Relaxed structures from a DFT study of Mn on Ga's site in GaN (P63mc)

They can include metastable forms and reference structures, such as a clean host or a free molecule. Learned potentials proposed many of the starting structures, and made any amorphous part.

A periodic cell (Ga35MnN36, charge +2, atomic moments summing to 1.9 μB), relaxed in r2SCAN:
72
Lattice="9.5516 0 0 4.7758 8.2719 0 0 0 10.3689" pbc="T T T"
Ga 3.214 1.875 0.021
Ga 6.349 1.873 0.022
Ga 4.785 4.6 0.009
Ga 7.931 4.607 0.018
Ga 11.191 4.601 0.021
Ga 6.365 7.318 0.018
Ga 12.755 7.315 0.021
Ga 9.558 7.355 0.026
N 9.554 1.836 1.79
N 7.957 4.596 1.948
N 6.371 7.345 1.948
N 3.192 1.842 1.951
N 6.367 1.843 1.952
N 4.78 4.594 1.954
N 11.154 4.594 1.95
N 12.742 7.345 1.951
N 9.556 7.351 1.966
Ga 1.632 0.896 2.577
Ga 4.779 0.913 2.609
Ga 7.925 0.895 2.581
Ga 3.195 3.679 2.61
Ga 6.365 3.68 2.61
Ga 9.554 3.718 2.578
Ga 4.781 6.424 2.608
Ga 7.968 6.435 2.608
Ga 11.143 6.434 2.608
N 1.589 0.927 4.514
N 7.976 0.927 4.517
N 9.559 3.668 4.516
N 4.783 0.922 4.555
N 3.188 3.677 4.555
N 6.378 3.678 4.556
N 4.784 6.44 4.555
N 7.967 6.436 4.556
N 11.152 6.435 4.555
Ga 3.187 1.84 5.18
Ga 6.377 1.84 5.182
Ga 9.559 1.841 5.161
Ga 4.783 4.598 5.185
Ga 7.969 4.596 5.182
Ga 11.148 4.596 5.182
Ga 6.374 7.359 5.18
Ga 9.559 7.356 5.194
Ga 12.743 7.357 5.181
N 3.18 1.834 7.148
N 9.552 1.835 7.12
N 4.78 4.594 7.137
N 11.141 4.589 7.15
N 6.371 7.359 7.149
N 9.555 7.351 7.149
N 12.74 7.357 7.149
N 6.376 1.834 7.15
N 7.969 4.59 7.151
Ga 1.584 0.926 7.729
Ga 7.971 0.922 7.729
Ga 9.556 3.662 7.731
Ga 4.778 0.915 7.764
Ga 3.192 3.678 7.765
Ga 6.367 3.678 7.767
Ga 4.78 6.428 7.766
Ga 7.966 6.434 7.767
Ga 11.144 6.433 7.764
N 4.781 0.917 9.729
N 3.195 3.681 9.721
N 6.376 3.679 9.722
N 4.784 6.437 9.722
N 7.974 6.439 9.727
N 11.146 6.436 9.728
N 1.498 0.992 9.771
N 8.06 0.977 9.773
N 9.568 3.556 9.768
Mn 9.553 1.837 10.348
